Trigonal Y4AlGaN6 from first principles

Y4AlGaN6 was derived from Sc2AlN3 (P-3m1; itself made from ScN by substitution) by replacing Sc by Y, then making a 1 + 1 superlattice of Al and Ga (0001) planes (on the ordered crystal's own axes).

How was it computed?
The geometry is from PBE (Quantum ESPRESSO, 50 Ry cutoff) under symmetry constraints. Single-point runs followed with the hybrid HSE06@PBE (GPAW). Values from the machine-learned potential PET-OMAD-S follow a separate relaxation.

Computing times, on virtual CPUs of a shared server
Method | k-points | One run
PBE (Quantum ESPRESSO) | 9×9×2 | 2.7 min on 4 CPUs
SCAN (VASP) | 9×9×2 | not given
HSE06@PBE (GPAW) | 5×5×1 | not given
PET-OMAD-S | n/a | under 1 s on 1 CPU
One run is the wall time to compute the 12-atom cell from scratch, at fixed geometry with those k-points, plus any analysis of its bands, orbitals and charges, which differs between methods.

The HSE06@PBE k-mesh misses a band edge, which was reached by a step of 0.33 eV along the PBE bands.

Where are the atoms?
{"space_group": "P-3m1 (No. 164)", "abc_angstrom": [3.344, 3.344, 15.931], "angles": [90, 90, 120], "sites": [["N", "2d", 0.3333, 0.6667, 0.0736], ["N", "2d", 0.6667, 0.3333, 0.4298], ["N", "2c", 0, 0, 0.2507], ["Ga", "1a", 0, 0, 0], ["Al", "1b", 0, 0, 0.5], ["Y", "2d", 0.6667, 0.3333, 0.16], ["Y", "2d", 0.3333, 0.6667, 0.3414]]}

What does the calculation predict?
Property | Method and value
Band gap (eV) | PBE gives 0.74, HSE06@PBE gives 1.84
Formation energy (eV/atom) | PBE gives −1.210, PET-OMAD-S gives −1.385
Volume per atom (Å³) | PBE gives 12.86, PET-OMAD-S gives 12.43
Bulk modulus (GPa) | PET-OMAD-S gives 177

In PBE the gap is indirect; the valence edge is mainly N p; the conduction edge is mainly Y d.

What is known of its stability?
At 0 K, PET-OMAD-S finds no imaginary vibration in a supercell of 48 atoms.